Relaxed structures from a DFT study of B on Ge's site in GeO2 (P42/mnm)

They can include metastable forms and reference structures, such as a clean host or a free molecule. Learned potentials proposed many of the starting structures, and made any amorphous part.

A periodic cell (BGe31O64, charge +3), relaxed in HSE06:
96
Lattice="0 8.8233 -5.7402 8.8233 0 -5.7402 -8.8233 0 -5.7402" pbc="T T T"
O 1.338 5.815 -14.388
O -1.273 7.53 -14.407
O 3.006 7.493 -14.388
Ge -4.405 8.808 -14.327
O 0.861 3.569 -12.902
O -0.828 5.3 -12.916
Ge -2.186 6.619 -12.884
Ge 2.183 6.655 -12.91
O 5.266 7.943 -12.905
O -3.552 7.957 -12.895
O 0.821 8.004 -12.921
B -0.059 0.84 -11.477
O 1.266 1.332 -11.469
O 3.034 3.043 -11.468
O -1.364 3.095 -11.452
Ge -4.343 4.338 -11.475
Ge 0.009 4.444 -11.465
Ge 4.378 4.43 -11.462
O -3.037 5.739 -11.468
O 1.352 5.786 -11.469
O -1.346 7.489 -11.466
O 3.042 7.485 -11.463
Ge 4.422 8.806 -11.467
O -5.834 7.47 -11.436
Ge 0.021 8.811 -11.42
O -0.721 0.86 -10.186
Ge -2.196 6.619 -10.051
Ge -2.233 2.231 -10.03
Ge 2.214 2.223 -10.021
O -3.547 3.521 -10.012
O 0.855 3.544 -10.038
O 5.256 3.574 -10.039
O -5.178 5.187 -10.031
O -0.829 5.288 -10.019
O 3.573 5.284 -10.026
Ge -6.429 6.421 -10.032
Ge 2.193 6.633 -10.017
Ge 6.616 6.574 -9.995
O 5.305 7.949 -10.04
O -3.578 7.955 -10.038
O 0.832 7.968 -9.97
Ge 4.423 0.007 -8.601
O -3.013 1.315 -8.598
O 1.338 1.284 -8.635
O -5.76 3.042 -8.597
O -1.339 3.032 -8.598
O 3.047 3.043 -8.586
O 7.465 3.072 -8.591
Ge -4.39 4.363 -8.566
Ge 0.012 4.395 -8.596
Ge 4.416 4.394 -8.612
Ge 8.82 4.403 -8.601
O -3.052 5.732 -8.629
O 1.385 5.726 -8.579
O 5.796 5.772 -8.575
O -1.384 7.518 -8.589
Ge -0.117 0.152 -8.504
O 3.029 7.472 -8.549
O 3.56 0.837 -7.169
Ge -6.612 2.219 -7.173
Ge 6.607 2.236 -7.152
O 0.856 3.517 -7.161
O 5.275 3.537 -7.182
O -5.262 5.276 -7.173
O -0.833 5.261 -7.167
Ge -2.229 6.559 -7.236
O -5.275 0.846 -7.145
O -0.884 0.903 -7.095
Ge -2.231 2.23 -7.144
Ge 2.223 2.185 -7.142
O -3.561 3.563 -7.137
O 3.613 5.227 -7.147
Ge 2.293 6.484 -7.143
O 0.69 7.766 -7.106
O 0.12 7.962 -5.879
O -1.248 7.498 -5.818
Ge -4.404 0.018 -5.72
O 1.362 1.328 -5.712
O -3.07 1.364 -5.712
O 5.775 1.35 -5.722
O 3.081 3.038 -5.717
O -1.371 3.076 -5.714
Ge -0.002 4.365 -5.725
O 1.395 5.706 -5.692
O -3.005 5.809 -5.735
O 3.572 0.827 -4.276
O -5.282 0.862 -4.297
O -0.857 0.879 -4.271
Ge -2.216 2.219 -4.282
Ge 2.216 2.177 -4.287
O 0.854 3.532 -4.277
O -0.837 5.285 -4.303
Ge -0.066 0.064 -2.834
O -3.024 1.332 -2.84
O 1.349 1.308 -2.816
O -0.757 0.978 -1.264

A periodic cell (BGe31O64, charge +2, net moment 1 μB), relaxed in HSE06:
96
Lattice="0 8.8233 -5.7402 8.8233 0 -5.7402 -8.8233 0 -5.7402" pbc="T T T"
O 1.325 5.821 -14.403
O -1.297 7.525 -14.393
O 2.988 7.498 -14.404
Ge -4.418 8.809 -14.333
O 0.864 3.594 -12.915
O -0.841 5.293 -12.914
Ge -2.189 6.624 -12.899
Ge 2.178 6.645 -12.919
O 5.206 7.935 -12.916
O -3.553 7.96 -12.896
O 0.817 8.001 -12.927
B -0.011 0.726 -11.493
O 1.269 1.431 -11.475
O -1.351 3.082 -11.454
O 3.045 3.058 -11.47
Ge -4.332 4.34 -11.476
Ge 0.007 4.441 -11.465
Ge 4.374 4.422 -11.462
O -3.034 5.747 -11.463
O 5.718 5.707 -11.47
O 1.338 5.788 -11.473
O -1.348 7.486 -11.458
O 3.023 7.484 -11.471
O 7.322 7.455 -11.479
Ge 4.408 8.804 -11.466
O -5.771 7.442 -11.435
Ge 0.014 8.811 -11.422
O -0.694 0.826 -10.19
Ge 6.597 6.595 -10.052
Ge -2.216 2.215 -10.039
Ge 2.205 2.234 -10.024
O -3.533 3.522 -10.015
O 5.243 3.538 -10.025
O 0.857 3.569 -10.027
O -5.174 5.189 -10.03
O -0.838 5.286 -10.015
O 3.541 5.262 -10.018
Ge -6.43 6.419 -10.043
Ge -2.191 6.624 -10.021
Ge 2.193 6.625 -10.022
O 5.232 7.941 -10.025
O -3.567 7.96 -10.026
O 0.837 7.973 -9.972
Ge 4.408 0.01 -8.6
O -3.003 1.305 -8.609
O 1.331 1.289 -8.633
O -5.756 3.05 -8.604
O -1.333 3.023 -8.602
O 3.044 3.045 -8.586
O 7.472 3.054 -8.587
Ge -4.375 4.373 -8.568
Ge 0.006 4.408 -8.587
Ge 4.428 4.397 -8.614
Ge 8.807 4.41 -8.61
O -3.042 5.744 -8.597
O 1.372 5.744 -8.572
O 5.791 5.772 -8.595
O -1.356 7.512 -8.551
O 3.046 7.459 -8.563
Ge -0.126 0.134 -8.516
O 3.548 0.85 -7.166
Ge -6.614 2.236 -7.179
O -3.576 3.533 -7.152
O 0.854 3.524 -7.157
O 5.286 3.532 -7.18
O 3.617 5.223 -7.15
O -5.29 5.266 -7.191
O -0.838 5.258 -7.153
Ge 2.307 6.496 -7.15
Ge -2.237 6.587 -7.154
O -5.278 0.847 -7.149
O -0.884 0.898 -7.103
Ge -2.234 2.226 -7.146
Ge 2.213 2.189 -7.149
Ge 6.622 2.214 -7.147
O 0.896 7.888 -7.119
O 0.434 8.098 -5.859
Ge -4.401 0.011 -5.721
O 1.352 1.335 -5.717
O 5.779 1.339 -5.721
O -3.068 1.353 -5.715
O 3.079 3.046 -5.722
O -1.373 3.067 -5.716
Ge -0.011 4.38 -5.722
O 1.405 5.716 -5.7
O 3.557 0.846 -4.282
O -5.282 0.865 -4.301
O -0.859 0.872 -4.27
Ge -2.22 2.213 -4.283
Ge 2.212 2.189 -4.29
O 0.857 3.541 -4.286
O -0.854 5.263 -4.302
Ge -0.059 0.057 -2.825
O -3.021 1.321 -2.832
O 1.343 1.334 -2.829
O -0.746 0.938 -1.269

A periodic cell (BGe31O64, charge +1), relaxed in HSE06:
96
Lattice="0 8.8233 -5.7402 8.8233 0 -5.7402 -8.8233 0 -5.7402" pbc="T T T"
O 1.31 5.836 -14.417
O -1.306 7.521 -14.392
O 2.973 7.506 -14.417
O 0.871 3.628 -12.93
O -0.854 5.294 -12.916
Ge -2.194 6.629 -12.91
Ge 2.174 6.641 -12.929
O 5.168 7.935 -12.931
O -3.544 7.972 -12.904
O 0.815 8.002 -12.923
B 0.056 0.672 -11.473
O 1.247 1.56 -11.477
O -1.34 3.076 -11.456
O 3.062 3.069 -11.474
Ge -4.34 4.347 -11.483
Ge 0.004 4.445 -11.468
Ge 4.369 4.405 -11.463
O -3.042 5.757 -11.465
O 1.33 5.793 -11.478
O 7.25 7.41 -11.483
O -1.349 7.486 -11.456
O 3.018 7.48 -11.479
Ge 4.403 8.803 -11.47
O -5.704 7.404 -11.446
Ge 0.009 8.811 -11.407
O -0.677 0.822 -10.177
Ge -6.444 6.434 -10.064
Ge 6.576 6.605 -10.084
Ge -2.202 2.205 -10.041
Ge 2.2 2.248 -10.028
O -3.528 3.524 -10.024
O 5.242 3.519 -10.013
O 0.862 3.598 -10.018
O -5.187 5.189 -10.032
O 3.526 5.245 -10.016
O -0.851 5.284 -10.019
Ge -2.195 6.628 -10.014
Ge 2.198 6.617 -10.026
O 5.203 7.949 -10.022
O -3.563 7.97 -10.022
O 0.847 7.967 -9.966
Ge 4.394 0.015 -8.605
O -3.004 1.304 -8.615
O 1.33 1.295 -8.632
O -5.755 3.05 -8.608
O -1.33 3.018 -8.604
O 3.045 3.041 -8.586
O 7.482 3.04 -8.579
Ge -4.376 4.378 -8.576
Ge 0.003 4.419 -8.584
Ge 4.433 4.398 -8.611
Ge 8.801 4.419 -8.617
O -3.051 5.746 -8.594
O 1.363 5.753 -8.575
O 5.783 5.776 -8.604
O 3.068 7.446 -8.582
Ge 4.394 8.812 -8.598
Ge -0.131 0.126 -8.521
O -1.358 7.498 -8.547
O 3.537 0.858 -7.167
Ge -6.62 2.25 -7.18
Ge 2.205 2.193 -7.15
O -3.582 3.518 -7.166
O 0.854 3.524 -7.158
O 5.294 3.529 -7.177
O -0.851 5.235 -7.155
O 3.604 5.222 -7.159
O -5.308 5.259 -7.204
Ge 2.287 6.532 -7.157
O -5.283 0.846 -7.149
O -0.887 0.894 -7.102
Ge -2.235 2.224 -7.147
Ge 6.644 2.191 -7.142
Ge -2.254 6.595 -7.13
O 0.971 7.907 -7.113
O 0.636 8.178 -5.756
Ge -4.401 0.003 -5.724
O -3.068 1.347 -5.714
O 1.343 1.337 -5.715
O 5.784 1.333 -5.721
O 3.074 3.047 -5.725
O -1.369 3.054 -5.713
Ge -0.013 4.39 -5.724
O -3.153 5.659 -5.734
O 1.409 5.71 -5.708
O -5.29 0.864 -4.31
O 3.547 0.855 -4.288
Ge -2.211 2.199 -4.276
Ge 2.203 2.192 -4.291
O 0.857 3.545 -4.288
O -0.869 5.245 -4.304
O -0.853 0.855 -4.244
Ge -0.033 0.013 -2.774
O -3.02 1.314 -2.824
O 1.341 1.347 -2.828
O -0.728 0.897 -1.248

A periodic cell (BGe31O64, net moment 1 μB), relaxed in HSE06:
96
Lattice="0 8.8233 -5.7402 8.8233 0 -5.7402 -8.8233 0 -5.7402" pbc="T T T"
O 0.865 7.897 -15.73
O -1.385 7.496 -14.37
Ge 0.071 8.748 -14.423
Ge 0.009 4.419 -14.342
O 0.835 3.547 -12.903
O -0.852 5.294 -12.922
Ge -2.211 6.638 -12.912
Ge 2.211 6.611 -12.916
O 0.862 7.949 -12.901
O -3.561 7.979 -12.919
O 5.294 7.969 -12.885
B -0.111 1.015 -11.48
O 1.234 1.379 -11.48
O -1.393 3.137 -11.48
Ge -0.003 4.453 -11.48
O -3.064 5.778 -11.48
O 1.366 5.75 -11.48
O -5.755 7.46 -11.48
O -1.361 7.488 -11.48
O 3.074 7.455 -11.48
O 7.428 7.486 -11.479
Ge -4.438 8.809 -11.48
Ge 0.006 8.815 -11.48
Ge 4.4 8.822 -11.48
O -0.772 0.968 -10.236
Ge -2.246 2.252 -10.051
O 0.835 3.547 -10.056
O 3.563 5.238 -10.06
O 0.862 7.949 -10.058
O 5.293 7.969 -10.074
Ge 2.203 2.211 -10.022
O 5.261 3.527 -10.035
O -3.586 3.568 -10.048
O -5.284 5.277 -10.039
O -0.852 5.294 -10.038
Ge -2.211 6.638 -10.047
Ge 2.211 6.611 -10.043
Ge 6.59 6.565 -10.012
Ge -6.675 6.662 -10.039
O -3.561 7.979 -10.04
O -3.036 1.329 -8.633
O 1.348 1.352 -8.617
O -5.774 3.057 -8.616
O -1.361 3.07 -8.618
O 3.049 3.057 -8.603
O 7.463 3.069 -8.601
Ge -4.437 4.412 -8.613
Ge 0.009 4.418 -8.618
Ge 4.387 4.412 -8.606
O -7.442 5.709 -8.584
O 1.381 5.709 -8.636
O -3.071 5.752 -8.623
O 5.752 5.752 -8.596
O -5.721 7.447 -8.582
O 3.103 7.447 -8.637
O -1.385 7.496 -8.589
Ge -4.416 8.81 -8.603
Ge 4.407 8.81 -8.616
Ge 0.071 8.748 -8.537
O -0.827 0.832 -7.225
O 3.558 0.849 -7.177
O -5.284 0.854 -7.173
Ge -6.62 2.211 -7.197
Ge -2.181 2.174 -7.18
Ge 2.194 2.201 -7.17
Ge 6.578 2.252 -7.168
O -3.563 3.527 -7.184
O 0.838 3.542 -7.182
O 5.237 3.568 -7.171
O -5.26 5.238 -7.159
O -0.852 5.277 -7.166
O 3.539 5.277 -7.181
Ge -2.233 6.564 -7.207
Ge 2.149 6.662 -7.181
O 0.865 7.898 -7.229
O -3.046 1.328 -5.739
O 1.347 1.346 -5.739
O 5.734 1.384 -5.739
O -5.79 3.018 -5.74
O -1.34 3.044 -5.74
O 3.043 3.059 -5.739
Ge -4.399 4.373 -5.739
Ge 0.022 4.407 -5.739
Ge 4.371 4.45 -5.74
O -3.061 5.727 -5.739
O 1.364 5.729 -5.74
O -0.828 0.832 -4.255
O 3.557 0.849 -4.303
O -5.284 0.854 -4.307
Ge -2.181 2.175 -4.299
Ge 2.194 2.201 -4.309
O 0.838 3.543 -4.297
O -0.852 5.277 -4.313
O 1.348 1.352 -2.862
O -3.035 1.329 -2.846
O -0.773 0.968 -1.243

A periodic cell (BGe31O64, charge -1), relaxed in HSE06:
96
Lattice="0 8.8233 -5.7402 8.8233 0 -5.7402 -8.8233 0 -5.7402" pbc="T T T"
O 0.913 7.934 -15.718
O -1.368 7.5 -14.375
Ge 0.065 8.746 -14.423
Ge 4.398 8.803 -14.335
O 0.837 3.546 -12.904
O -0.854 5.283 -12.922
Ge -2.21 6.633 -12.931
Ge 2.211 6.603 -12.914
O 0.866 7.947 -12.9
O -3.561 7.976 -12.921
O 5.246 7.972 -12.905
B -0.101 0.938 -11.48
O 1.238 1.369 -11.479
O -1.393 3.128 -11.479
Ge -0.007 4.444 -11.479
Ge -4.444 4.451 -11.479
O 1.356 5.744 -11.479
O -3.061 5.778 -11.479
O -5.744 7.456 -11.479
O -1.36 7.479 -11.479
O 3.065 7.451 -11.479
Ge -4.431 8.802 -11.479
Ge 0.005 8.812 -11.479
Ge 4.406 8.814 -11.48
O -0.77 0.945 -10.234
Ge -2.24 2.238 -10.053
O 0.837 3.546 -10.054
O 3.545 5.223 -10.055
Ge 6.631 6.62 -10.088
O 0.866 7.947 -10.057
O 5.245 7.972 -10.053
Ge 2.203 2.208 -10.018
O 5.254 3.508 -10.03
O -3.574 3.572 -10.045
O -5.273 5.277 -10.035
O -0.854 5.283 -10.037
Ge -2.21 6.633 -10.027
Ge 2.211 6.602 -10.045
Ge -6.675 6.664 -10.041
O -3.561 7.976 -10.037
O -3.037 1.323 -8.636
O 1.343 1.359 -8.614
O -1.354 3.048 -8.625
O 7.469 3.047 -8.593
O -5.768 3.059 -8.616
O 3.055 3.059 -8.602
Ge -8.817 4.408 -8.61
Ge -4.415 4.428 -8.607
Ge 0.006 4.408 -8.609
Ge 4.409 4.428 -8.611
O -7.453 5.717 -8.588
O 1.371 5.718 -8.63
O -3.056 5.768 -8.594
O 5.768 5.768 -8.624
O -5.726 7.436 -8.583
O 3.097 7.436 -8.635
O -1.368 7.5 -8.584
Ge 4.398 8.803 -8.623
Ge 0.065 8.746 -8.536
O -5.285 0.848 -7.175
O -0.831 0.832 -7.217
O 3.543 0.858 -7.172
Ge -6.62 2.209 -7.2
Ge -2.185 2.171 -7.181
Ge 2.197 2.206 -7.17
Ge 6.583 2.237 -7.165
O -3.57 3.508 -7.188
O 0.849 3.537 -7.175
O 5.249 3.572 -7.173
O -5.279 5.223 -7.163
O -0.854 5.231 -7.183
O 3.55 5.277 -7.183
Ge 2.148 6.664 -7.177
O 0.912 7.934 -7.24
Ge -2.193 6.62 -7.13
O -3.05 1.321 -5.739
O 1.349 1.345 -5.739
O 5.732 1.384 -5.739
O -5.791 3.01 -5.739
O -1.345 3.031 -5.739
O 3.052 3.064 -5.739
Ge -4.396 4.374 -5.74
Ge 0.01 4.421 -5.739
O -3.104 5.687 -5.739
O 1.365 5.733 -5.739
O -1.422 7.396 -5.739
O -5.285 0.848 -4.303
O -0.831 0.832 -4.262
O 3.544 0.857 -4.306
Ge -2.184 2.171 -4.297
Ge 2.197 2.206 -4.308
O 0.849 3.537 -4.303
O -0.854 5.231 -4.295
O 1.343 1.359 -2.864
O -3.037 1.324 -2.842
O -0.771 0.945 -1.245

A periodic cell (BGe31O64, net moment 1 μB), relaxed in HSE06:
96
Lattice="0 8.8233 -5.7402 8.8233 0 -5.7402 -8.8233 0 -5.7402" pbc="T T T"
O 0.908 7.934 -15.733
O -1.369 7.501 -14.377
Ge 0.07 8.746 -14.426
Ge 4.396 8.801 -14.334
O 0.836 3.543 -12.902
O -0.852 5.28 -12.921
Ge -2.208 6.627 -12.931
Ge 2.208 6.604 -12.91
O 0.867 7.944 -12.905
O -3.569 7.969 -12.92
O 5.246 7.968 -12.902
B -0.112 0.979 -11.465
O 1.234 1.368 -11.479
O 3.031 3.018 -11.47
O -1.382 3.108 -11.481
Ge -4.419 4.423 -11.461
Ge -0.009 4.444 -11.476
O -3.057 5.767 -11.48
O 1.349 5.751 -11.471
O -5.753 7.447 -11.49
O -1.36 7.48 -11.481
O 3.052 7.457 -11.467
Ge -4.424 8.806 -11.477
Ge 0.004 8.811 -11.5
Ge 4.403 8.81 -11.475
O -0.775 0.951 -10.234
Ge 6.647 6.626 -10.092
Ge -2.243 2.232 -10.049
Ge 2.208 2.21 -10.01
O 0.838 3.549 -10.049
O 5.249 3.514 -10.039
O -3.57 3.567 -10.031
O 3.544 5.237 -10.041
O -5.274 5.273 -10.038
O -0.851 5.285 -10.03
Ge -2.208 6.63 -10.037
Ge 2.194 6.609 -10.04
Ge -6.675 6.663 -10.026
O -3.557 7.974 -10.036
O 0.843 7.961 -10.04
O 5.239 7.963 -10.046
O -3.04 1.322 -8.631
O 1.345 1.36 -8.613
O -1.358 3.045 -8.623
O 7.468 3.043 -8.595
O -5.78 3.051 -8.616
O 3.063 3.059 -8.597
Ge -8.819 4.407 -8.608
Ge -4.419 4.432 -8.603
Ge -0.005 4.395 -8.604
Ge 4.43 4.413 -8.621
O -7.453 5.713 -8.585
O 1.363 5.729 -8.606
O -3.049 5.779 -8.596
O 5.775 5.764 -8.626
O -5.726 7.436 -8.581
O -1.346 7.508 -8.567
O 3.043 7.463 -8.595
Ge 4.406 8.815 -8.615
O -5.292 0.849 -7.167
O -0.832 0.834 -7.225
O 3.545 0.853 -7.17
Ge -6.615 2.225 -7.188
Ge -2.19 2.175 -7.183
Ge 2.202 2.201 -7.166
Ge 6.572 2.237 -7.168
O -3.577 3.518 -7.186
O 0.851 3.536 -7.171
O 5.255 3.566 -7.171
O -5.282 5.23 -7.161
O -0.857 5.231 -7.184
O 3.582 5.246 -7.178
Ge 2.254 6.53 -7.162
O 0.939 7.941 -7.237
Ge -2.21 6.612 -7.125
O -1.388 7.401 -5.761
O -3.056 1.326 -5.743
O 1.347 1.34 -5.736
O 5.732 1.379 -5.737
O -1.355 3.035 -5.742
O 3.059 3.059 -5.736
Ge -4.408 4.389 -5.739
Ge -0.005 4.404 -5.74
O -3.1 5.699 -5.733
O 1.357 5.74 -5.746
O -5.286 0.842 -4.305
O 3.538 0.85 -4.296
O -0.854 0.856 -4.294
Ge -2.207 2.19 -4.302
Ge 2.198 2.199 -4.311
O 0.845 3.526 -4.3
O -0.85 5.23 -4.297
Ge -0.022 0.005 -2.857
O -3.038 1.32 -2.847
O 1.337 1.323 -2.838
O -0.768 0.93 -1.249

A periodic cell (BGe31O64, charge +3), relaxed in DD-RSH-CAM:
96
Lattice="0 8.8233 -5.7402 8.8233 0 -5.7402 -8.8233 0 -5.7402" pbc="T T T"
O -1.277 7.533 -14.406
Ge -0.004 4.403 -14.34
Ge -4.404 8.809 -14.325
O 0.856 3.574 -12.902
O -0.827 5.298 -12.916
Ge -2.188 6.62 -12.881
Ge 2.186 6.652 -12.909
O -3.551 7.966 -12.895
O 0.82 8.01 -12.921
O 5.27 7.953 -12.905
B -0.063 0.844 -11.48
O 1.255 1.347 -11.471
O 3.029 3.033 -11.467
O -1.368 3.095 -11.451
Ge 0.008 4.446 -11.465
Ge 4.378 4.424 -11.46
O -3.038 5.746 -11.467
O 1.355 5.79 -11.469
O -1.348 7.484 -11.465
O 3.045 7.478 -11.463
Ge 4.423 8.806 -11.467
O -5.822 7.449 -11.437
Ge 0.02 8.812 -11.42
O -0.717 0.86 -10.186
Ge -2.196 6.619 -10.051
Ge -2.238 2.238 -10.03
Ge 2.208 2.223 -10.019
O -3.548 3.527 -10.013
O 0.854 3.551 -10.036
O 5.255 3.579 -10.037
O -5.176 5.174 -10.03
O -0.828 5.283 -10.02
O 3.575 5.274 -10.026
Ge -6.417 6.408 -10.032
Ge 2.195 6.631 -10.016
Ge 6.615 6.575 -9.988
O -3.577 7.966 -10.038
O 0.833 7.974 -9.973
O 5.307 7.955 -10.04
Ge 4.424 0.007 -8.601
O -3.016 1.327 -8.597
O 1.33 1.294 -8.63
O 5.796 1.343 -8.58
O -5.761 3.035 -8.596
O -1.343 3.03 -8.598
O 3.044 3.034 -8.586
O 7.462 3.071 -8.592
Ge -4.388 4.36 -8.563
Ge 0.011 4.395 -8.596
Ge 4.414 4.391 -8.611
O -3.052 5.738 -8.628
O 1.387 5.731 -8.58
O -7.472 5.81 -8.645
O 5.798 5.779 -8.572
O -5.808 7.475 -8.644
O -1.385 7.512 -8.595
O 3.033 7.461 -8.551
Ge -0.123 0.16 -8.494
O 3.559 0.831 -7.169
Ge -6.617 2.219 -7.173
Ge 6.606 2.24 -7.151
O 0.855 3.523 -7.159
O 5.275 3.542 -7.181
O -5.254 5.265 -7.168
O -0.833 5.253 -7.17
Ge -2.226 6.561 -7.24
O -5.279 0.838 -7.142
O -0.889 0.903 -7.091
Ge -2.232 2.231 -7.143
Ge 2.221 2.185 -7.14
O -3.56 3.566 -7.135
O 3.611 5.217 -7.149
Ge 2.297 6.479 -7.142
O 0.682 7.771 -7.117
O 0.103 7.968 -5.902
O -1.22 7.48 -5.837
Ge -4.402 0.02 -5.72
O 1.362 1.333 -5.71
O -3.07 1.372 -5.711
O 5.775 1.36 -5.721
O 3.08 3.031 -5.717
O -1.373 3.073 -5.712
Ge 4.48 4.337 -5.737
Ge -0.003 4.365 -5.725
O 1.397 5.711 -5.692
O -2.993 5.824 -5.735
O 3.573 0.82 -4.275
O -5.289 0.852 -4.297
O -0.856 0.873 -4.27
Ge -2.216 2.22 -4.281
Ge 2.215 2.177 -4.286
O 0.851 3.539 -4.277
O -0.835 5.285 -4.3
Ge -0.064 0.061 -2.838
O 1.347 1.315 -2.817
O -0.757 0.984 -1.266

A periodic cell (BGe31O64, charge +2, net moment 1 μB), relaxed in DD-RSH-CAM:
96
Lattice="0 8.8233 -5.7402 8.8233 0 -5.7402 -8.8233 0 -5.7402" pbc="T T T"
O -1.302 7.524 -14.391
O 2.99 7.486 -14.402
Ge -4.421 8.81 -14.333
O 0.859 3.597 -12.914
O -0.842 5.287 -12.915
Ge -2.191 6.623 -12.899
Ge 2.173 6.644 -12.92
O -3.556 7.968 -12.897
O 0.816 8.006 -12.926
O 5.202 7.95 -12.911
B -0.009 0.779 -11.496
O 1.261 1.45 -11.473
O -1.349 3.076 -11.451
O 3.042 3.05 -11.469
Ge -4.323 4.336 -11.473
Ge 0.002 4.447 -11.464
Ge 4.373 4.424 -11.462
O -3.033 5.749 -11.46
O 5.69 5.697 -11.468
O 1.335 5.794 -11.471
O 7.346 7.381 -11.473
O -1.348 7.482 -11.457
O 3.02 7.472 -11.47
Ge 4.401 8.805 -11.464
O -5.769 7.426 -11.441
Ge 0.014 8.81 -11.43
O -0.689 0.817 -10.198
Ge 6.593 6.603 -10.069
Ge -2.225 2.221 -10.037
Ge 2.21 2.244 -10.017
O -3.529 3.532 -10.01
O 5.236 3.537 -10.024
O 0.857 3.576 -10.025
O -5.168 5.177 -10.032
O 3.532 5.247 -10.009
O -0.838 5.28 -10.012
Ge -6.422 6.407 -10.042
Ge -2.19 6.625 -10.017
Ge 2.192 6.621 -10.018
O -3.57 7.967 -10.024
O 0.836 7.981 -9.976
O 5.223 7.954 -10.025
O -7.496 5.822 -8.663
Ge 4.406 0.009 -8.598
O -3.008 1.311 -8.609
O 1.329 1.299 -8.636
O -5.755 3.044 -8.606
O -1.333 3.009 -8.604
O 3.047 3.037 -8.581
O 7.471 3.043 -8.587
Ge -4.373 4.38 -8.564
Ge 0.001 4.402 -8.583
Ge 4.437 4.395 -8.615
Ge 8.804 4.404 -8.611
O -3.039 5.761 -8.589
O 1.367 5.753 -8.564
O 5.793 5.782 -8.598
O 3.044 7.451 -8.56
Ge -0.137 0.14 -8.516
O -1.35 7.514 -8.547
O 3.541 0.844 -7.167
Ge -6.609 2.248 -7.183
O -3.58 3.532 -7.156
O 0.858 3.526 -7.155
O 5.293 3.537 -7.18
O -0.842 5.229 -7.158
O -5.297 5.251 -7.191
Ge 2.333 6.468 -7.154
O -5.282 0.841 -7.147
O -0.889 0.895 -7.101
Ge -2.237 2.224 -7.147
Ge 2.213 2.19 -7.144
Ge 6.621 2.215 -7.147
O 3.628 5.206 -7.149
Ge -2.241 6.596 -7.131
O 0.897 7.908 -7.111
O 0.53 8.152 -5.902
Ge -4.397 0.014 -5.72
O 1.351 1.34 -5.717
O -3.073 1.357 -5.715
O 5.778 1.351 -5.719
O 3.085 3.038 -5.721
O -1.378 3.056 -5.715
Ge -0.018 4.377 -5.721
O 1.405 5.726 -5.706
O 3.55 0.842 -4.281
O -5.287 0.857 -4.301
O -0.864 0.873 -4.279
Ge -2.227 2.216 -4.283
Ge 2.212 2.191 -4.293
O 0.861 3.545 -4.287
O -0.856 5.238 -4.296
Ge -0.07 0.072 -2.848
O -3.022 1.325 -2.833
O 1.341 1.34 -2.826
O -0.747 0.944 -1.271

A periodic cell (BGe31O64, charge +1), relaxed in DD-RSH-CAM:
96
Lattice="0 8.8233 -5.7402 8.8233 0 -5.7402 -8.8233 0 -5.7402" pbc="T T T"
O -1.316 7.522 -14.387
O 2.983 7.49 -14.411
O 0.862 3.626 -12.926
O -0.85 5.295 -12.916
Ge -2.192 6.632 -12.906
Ge 2.177 6.638 -12.928
O 5.173 7.946 -12.927
O -3.548 7.975 -12.903
O 0.813 8.005 -12.925
B 0.061 0.68 -11.486
O 1.257 1.562 -11.478
O -1.347 3.077 -11.456
O 3.059 3.065 -11.473
Ge -4.339 4.348 -11.485
Ge 0.002 4.447 -11.468
Ge 4.367 4.403 -11.461
O 5.664 5.655 -11.473
O -3.039 5.76 -11.464
O 1.334 5.793 -11.478
O 7.25 7.386 -11.477
O -1.35 7.484 -11.454
O 3.019 7.472 -11.478
Ge 4.402 8.804 -11.469
O -5.712 7.404 -11.444
Ge 0.011 8.811 -11.408
O -0.664 0.82 -10.181
Ge -6.433 6.422 -10.061
Ge 6.569 6.598 -10.082
Ge -2.207 2.213 -10.039
Ge 2.198 2.25 -10.025
O -3.53 3.529 -10.024
O 5.237 3.523 -10.009
O 0.857 3.599 -10.019
O -5.179 5.181 -10.032
O 3.527 5.24 -10.013
O -0.848 5.283 -10.018
Ge -2.193 6.629 -10.015
Ge 2.199 6.615 -10.024
O -3.565 7.974 -10.021
O 0.845 7.97 -9.971
O 5.203 7.954 -10.022
O -7.498 5.828 -8.671
Ge 4.396 0.014 -8.602
O -3.005 1.31 -8.615
O 1.327 1.303 -8.627
O -5.757 3.048 -8.608
O -1.334 3.018 -8.604
O 3.039 3.038 -8.585
O 7.477 3.041 -8.58
Ge -4.375 4.375 -8.572
Ge 0.005 4.417 -8.583
Ge 4.428 4.399 -8.61
Ge 8.803 4.416 -8.615
O -3.049 5.753 -8.59
O 1.367 5.754 -8.576
O 5.786 5.782 -8.604
O 3.068 7.442 -8.584
Ge 4.394 8.81 -8.597
Ge -0.137 0.131 -8.518
O -1.363 7.493 -8.547
O 3.536 0.853 -7.166
Ge -6.62 2.252 -7.182
O -3.582 3.518 -7.167
O 0.853 3.528 -7.155
O 5.291 3.534 -7.176
O -5.302 5.249 -7.202
O -0.847 5.229 -7.157
O 3.605 5.221 -7.157
Ge 2.283 6.536 -7.156
O -5.279 0.841 -7.149
O -0.888 0.894 -7.1
Ge -2.235 2.223 -7.148
Ge 2.203 2.192 -7.149
Ge 6.643 2.196 -7.144
Ge -2.257 6.59 -7.127
O 0.965 7.915 -7.134
O 0.625 8.189 -5.797
Ge -4.401 0.004 -5.723
O 1.346 1.34 -5.714
O 5.787 1.343 -5.721
O -3.067 1.352 -5.712
O 3.073 3.042 -5.724
O -1.375 3.051 -5.712
Ge -0.015 4.389 -5.723
O 1.411 5.717 -5.707
O -5.29 0.857 -4.306
O 3.548 0.851 -4.289
Ge -2.213 2.201 -4.274
Ge 2.203 2.191 -4.29
O 0.855 3.547 -4.29
O -0.863 5.24 -4.298
O -0.851 0.851 -4.246
Ge -0.033 0.014 -2.782
O -3.021 1.321 -2.825
O 1.345 1.352 -2.83
O -0.722 0.91 -1.26
